Relaxed structures: WPt2

In WPt2, one Pt atom in 18 was replaced by Al, Fe or Zn. All runs used one cell of 27 atoms, in which the atoms and the lattice relaxed.

WPt2 (Immm), relaxed in PBEsol:
{"group": "Immm", "cell": {"a": 2.76, "b": 3.938, "c": 8.264}, "sites": [["Pt", "4i", 0, 0, 0.3367], ["W", "2a", 0, 0, 0]]}

WPt2 (Immm), relaxed in HSE06:
{"group": "Immm", "cell": {"a": 2.767, "b": 3.941, "c": 8.262}, "sites": [["Pt", "4i", 0, 0, 0.3368], ["W", "2a", 0, 0, 0]]}

Al substituting for Pt in WPt2 (Immm), 1 in 18, relaxed in PBEsol:
{"group": "Imm2", "cell": {"a": 8.247, "b": 11.881, "c": 8.249}, "sites": [["Al", "2a", 0, 0, 0.3387], ["Pt", "2a", 0, 0, 0.0121], ["Pt", "4c", 0.1675, 0.5, 0.5029], ["Pt", "4c", 0.175, 0.5, 0.827], ["Pt", "4d", 0, 0.333, 0.3293], ["Pt", "4d", 0, 0.3369, 0.0003], ["Pt", "8e", 0.1646, 0.1629, 0.502], ["Pt", "8e", 0.1663, 0.1679, 0.8304], ["W", "2a", 0, 0, 0.6821], ["W", "4c", 0.1665, 0.5, 0.1674], ["W", "4d", 0, 0.3339, 0.6656], ["W", "8e", 0.1663, 0.1703, 0.1631]]}

Al substituting for Pt in WPt2 (Immm), 1 in 18, relaxed in HSE06:
{"group": "Imm2", "cell": {"a": 8.26, "b": 11.915, "c": 8.24}, "sites": [["Al", "2b", 0, 0.5, 0.9949], ["Pt", "2b", 0, 0.5, 0.3199], ["Pt", "4c", 0.1676, 0, 0.8307], ["Pt", "4c", 0.1756, 0, 0.5066], ["Pt", "4d", 0, 0.1626, 0.3331], ["Pt", "4d", 0, 0.1668, 0.0039], ["Pt", "8e", 0.1642, 0.3375, 0.8315], ["Pt", "8e", 0.1661, 0.3319, 0.503], ["W", "2b", 0, 0.5, 0.6487], ["W", "4c", 0.1666, 0, 0.1659], ["W", "4d", 0, 0.1657, 0.6677], ["W", "8e", 0.1666, 0.3289, 0.1706]]}

Fe substituting for Pt in WPt2 (Immm), 1 in 18, spin-polarized, relaxed in PBEsol:
{"group": "Imm2", "cell": {"a": 8.252, "b": 11.783, "c": 8.245}, "sites": [["Fe", "2a", 0, 0, 0.9987], ["Pt", "2a", 0, 0, 0.6764], ["Pt", "4c", 0.1669, 0.5, 0.1702], ["Pt", "4c", 0.1714, 0.5, 0.4966], ["Pt", "4d", 0, 0.3333, 0.9967], ["Pt", "4d", 0, 0.3338, 0.6691], ["Pt", "8e", 0.1646, 0.1647, 0.1676], ["Pt", "8e", 0.1662, 0.1664, 0.4961], ["W", "2a", 0, 0, 0.328], ["W", "4c", 0.1672, 0.5, 0.8332], ["W", "4d", 0, 0.3333, 0.3343], ["W", "8e", 0.1636, 0.1649, 0.8355]]}

Zn substituting for Pt in WPt2 (Immm), 1 in 18, relaxed in PBEsol:
{"group": "Imm2", "cell": {"a": 8.267, "b": 11.844, "c": 8.237}, "sites": [["Pt", "2a", 0, 0, 0.6797], ["Pt", "4c", 0.1675, 0.5, 0.1696], ["Pt", "4c", 0.1717, 0.5, 0.4945], ["Pt", "4d", 0, 0.3333, 0.9961], ["Pt", "4d", 0, 0.3356, 0.6679], ["Pt", "8e", 0.1652, 0.1639, 0.1682], ["Pt", "8e", 0.1663, 0.1673, 0.497], ["W", "2a", 0, 0, 0.3457], ["W", "4c", 0.1668, 0.5, 0.8331], ["W", "4d", 0, 0.3337, 0.3324], ["W", "8e", 0.168, 0.1697, 0.8308], ["Zn", "2a", 0, 0, 0.0034]]}

Zn substituting for Pt in WPt2 (Immm), 1 in 18, relaxed in HSE06:
{"group": "Imm2", "cell": {"a": 8.284, "b": 11.874, "c": 8.235}, "sites": [["Pt", "2b", 0, 0.5, 0.3192], ["Pt", "4c", 0.1676, 0, 0.8306], ["Pt", "4c", 0.1722, 0, 0.5058], ["Pt", "4d", 0, 0.1639, 0.3322], ["Pt", "4d", 0, 0.1665, 0.004], ["Pt", "8e", 0.165, 0.3364, 0.8318], ["Pt", "8e", 0.1661, 0.3325, 0.503], ["W", "2b", 0, 0.5, 0.652], ["W", "4c", 0.167, 0, 0.1669], ["W", "4d", 0, 0.1659, 0.6679], ["W", "8e", 0.1685, 0.3297, 0.1698], ["Zn", "2b", 0, 0.5, 0.9957]]}
